Relaxed structures: In3GaAl2As6

One point defect at a time was put into In3GaAl2As6: Ga-on-Al antisite (site 1 of 2); Al-on-As antisite (next to 1 Al and 3 In); As vacancy (next to 2 Ga and 2 In). The perfect cell has 36 atoms. Its lattice was held, and the atoms relaxed.

A neutral Ga-on-Al antisite (site 1 of 2) in In3GaAl2As6 (Cm), 36-atom cell, relaxed in r2SCAN:
36
Lattice="-6.9025 6.2353 0.0053 6.9025 6.2353 -0.0053 5.0282 0 -10.6661" pbc="T T T"
As 5.087 4.158 -10.54
As -1.815 6.234 -10.535
As 5.093 8.314 -10.538
In 2.482 4.158 -10.173
In 9.385 6.234 -10.178
In 2.486 8.314 -10.172
As 8.686 4.156 -8.714
As 1.783 6.236 -8.709
As 8.688 8.314 -8.72
Al 6.243 4.159 -8.398
Al -0.66 6.233 -8.393
Al 6.245 8.314 -8.392
As 5.571 2.078 -7.226
As 5.565 6.235 -7.224
As 5.565 10.392 -7.224
Ga 3.165 2.078 -6.651
Al 3.162 6.235 -6.652
Al 3.162 10.393 -6.652
As 2.63 4.157 -5.372
As -4.273 6.235 -5.366
As 2.633 8.314 -5.373
In 0.012 4.156 -4.954
In 6.914 6.237 -4.96
In 0.013 8.314 -4.956
As 6.197 4.156 -3.558
As -0.705 6.236 -3.553
As 6.197 8.314 -3.556
Ga 3.783 4.154 -3.18
Ga -3.119 6.238 -3.174
Ga 3.782 8.314 -3.177
As -3.677 4.158 -1.912
As 3.226 6.234 -1.918
As -3.676 8.314 -1.909
In 0.664 2.078 -1.325
In 0.664 6.236 -1.327
In 0.664 10.392 -1.327

A neutral Ga-on-Al antisite (site 1 of 2) in In3GaAl2As6 (Cm), 36-atom cell, relaxed in PBEsol:
36
Lattice="-6.8874 6.2265 0.002 6.8874 6.2265 -0.002 5.012 0 -10.63" pbc="T T T"
As 5.068 4.152 -10.509
As -1.819 6.225 -10.508
As 5.075 8.302 -10.507
In 2.472 4.152 -10.14
In 9.359 6.225 -10.142
In 2.477 8.302 -10.139
As 8.666 4.15 -8.687
As 1.779 6.228 -8.685
As 8.67 8.302 -8.691
Al 6.226 4.153 -8.368
Al -0.661 6.225 -8.366
Al 6.231 8.302 -8.362
As 5.554 2.075 -7.199
As 5.551 6.226 -7.198
As 5.551 10.378 -7.198
Ga 3.153 2.075 -6.627
Al 3.15 6.225 -6.626
Al 3.15 10.379 -6.626
As 2.618 4.148 -5.351
As 2.622 8.302 -5.351
As -4.269 6.23 -5.349
In 0.009 4.15 -4.939
In 6.897 6.227 -4.941
In 0.011 8.302 -4.942
As 6.183 4.15 -3.546
As -0.704 6.228 -3.544
As 6.182 8.302 -3.543
Ga 3.771 4.147 -3.165
Ga -3.116 6.23 -3.163
Ga 3.771 8.302 -3.161
As -3.669 4.153 -1.906
As 3.218 6.225 -1.908
As -3.668 8.302 -1.901
In 0.663 2.075 -1.321
In 0.663 6.227 -1.324
In 0.663 10.377 -1.324

A neutral Al-on-As antisite (next to 1 Al and 3 In) in In3GaAl2As6 (Cm), 36-atom cell, spin-polarized, relaxed in r2SCAN:
36
Lattice="-6.9025 6.2353 0.0053 6.9025 6.2353 -0.0053 5.0282 0 -10.6661" pbc="T T T"
As 5.084 4.102 -10.565
As 5.084 8.369 -10.565
Al -1.885 6.235 -10.461
In 2.478 4.121 -10.175
In 2.478 8.35 -10.175
In 9.367 6.235 -10.122
As 8.622 4.144 -8.69
As 1.847 6.235 -8.715
As 8.622 8.327 -8.69
Al 6.208 4.139 -8.4
Al 6.208 8.332 -8.4
Al -0.553 6.235 -8.264
As 5.532 2.076 -7.212
As 5.559 6.235 -7.248
As 5.532 10.394 -7.212
Al 3.124 2.068 -6.653
Al 3.124 10.402 -6.653
Al 3.181 6.235 -6.641
As 2.638 4.158 -5.375
As -4.276 6.235 -5.366
As 2.638 8.313 -5.375
In 0.027 4.149 -4.951
In 6.92 6.235 -5
In 0.027 8.322 -4.951
As 6.203 4.179 -3.575
As -0.702 6.235 -3.572
As 6.203 8.292 -3.575
Ga 3.79 4.192 -3.179
Ga -3.105 6.235 -3.186
Ga 3.79 8.278 -3.179
As -3.624 4.138 -1.94
As 3.193 6.235 -1.895
As -3.624 8.333 -1.94
In 0.736 2.011 -1.38
In 0.736 10.459 -1.38
In 0.64 6.235 -1.328

A neutral Al-on-As antisite (next to 1 Al and 3 In) in In3GaAl2As6 (Cm), 36-atom cell, spin-polarized, relaxed in PBEsol:
36
Lattice="-6.8874 6.2265 0.002 6.8874 6.2265 -0.002 5.012 0 -10.63" pbc="T T T"
As 5.067 4.09 -10.54
As 5.067 8.363 -10.54
Al -1.888 6.226 -10.417
In 2.471 4.113 -10.143
In 9.336 6.226 -10.09
In 2.471 8.34 -10.143
As 8.601 4.139 -8.666
As 1.855 6.226 -8.694
As 8.601 8.314 -8.666
Al 6.187 4.131 -8.372
Al 6.187 8.322 -8.372
Al -0.54 6.226 -8.239
As 5.516 2.07 -7.188
As 5.547 6.226 -7.223
As 5.516 10.383 -7.188
Al 3.112 2.062 -6.63
Al 3.173 6.226 -6.613
Al 3.112 10.391 -6.63
As 2.627 4.15 -5.354
As 2.627 8.303 -5.354
As -4.273 6.226 -5.345
In 6.902 6.226 -4.983
In 0.023 4.141 -4.936
In 0.023 8.312 -4.936
As 6.187 4.176 -3.559
As -0.7 6.226 -3.564
As 6.187 8.277 -3.559
Ga 3.777 4.187 -3.163
Ga -3.101 6.226 -3.172
Ga 3.777 8.266 -3.163
As -3.618 4.133 -1.932
As 3.183 6.226 -1.883
As -3.618 8.32 -1.932
In 0.733 2 -1.373
In 0.733 10.452 -1.373
In 0.635 6.226 -1.323

A neutral As vacancy (next to 2 Ga and 2 In) in In3GaAl2As6 (Cm), 36-atom cell, relaxed in r2SCAN:
35
Lattice="-6.9025 6.2353 0.0053 6.9025 6.2353 -0.0053 5.0282 0 -10.6661" pbc="T T T"
As 5.189 4.276 -10.606
As 5.189 8.194 -10.606
As 11.775 6.235 -10.546
In 9.075 6.235 -10.307
In 2.572 4.188 -10.178
In 2.572 8.282 -10.178
As 1.787 2.109 -8.72
As 1.738 6.235 -8.732
As 1.787 10.361 -8.72
Al 6.242 4.125 -8.415
Al -0.741 6.235 -8.426
Al 6.242 8.345 -8.415
As 5.542 2.069 -7.212
As 5.574 6.235 -7.239
As 5.542 10.401 -7.212
Al 3.145 2.04 -6.662
Al 3.151 6.235 -6.681
Al 3.145 10.43 -6.662
As 2.571 4.145 -5.414
As 2.571 8.326 -5.414
As -4.257 6.235 -5.312
In -0.05 4.195 -4.917
In 6.888 6.235 -4.948
In -0.05 8.276 -4.917
As 6.134 4.172 -3.517
As 6.134 8.298 -3.517
As -0.52 6.235 -3.361
Ga 3.718 3.974 -3.256
Ga 3.718 8.496 -3.256
Ga -2.999 6.235 -3.133
As -3.72 4.21 -1.864
As -3.72 8.26 -1.864
In 1.448 6.235 -1.352
In 0.6 2.076 -1.26
In 0.6 10.394 -1.26

A neutral As vacancy (next to 2 Ga and 2 In) in In3GaAl2As6 (Cm), 36-atom cell, relaxed in PBEsol:
35
Lattice="-6.8874 6.2265 0.002 6.8874 6.2265 -0.002 5.012 0 -10.63" pbc="T T T"
As 5.183 4.303 -10.596
As 5.183 8.15 -10.596
As 11.74 6.226 -10.515
In 9.064 6.226 -10.262
In 2.572 4.192 -10.151
In 2.572 8.261 -10.151
As 1.787 2.114 -8.705
As 1.73 6.226 -8.707
As 1.787 10.339 -8.705
Al 6.224 4.122 -8.398
Al -0.746 6.226 -8.401
Al 6.224 8.331 -8.398
As 5.526 2.07 -7.188
As 5.566 6.226 -7.212
As 5.526 10.383 -7.188
Al 3.139 6.226 -6.654
Al 3.131 2.037 -6.633
Al 3.131 10.416 -6.633
As 2.549 4.14 -5.387
As 2.549 8.313 -5.387
As -4.253 6.226 -5.286
In -0.066 4.191 -4.897
In 6.868 6.226 -4.922
In -0.066 8.262 -4.897
As 6.11 4.168 -3.497
As 6.11 8.285 -3.497
As -0.51 6.226 -3.333
Ga 3.69 3.988 -3.219
Ga 3.69 8.465 -3.219
Ga -2.991 6.226 -3.118
As -3.72 4.207 -1.85
As -3.72 8.246 -1.85
In 1.512 6.226 -1.397
In 0.593 2.083 -1.251
In 0.593 10.37 -1.251
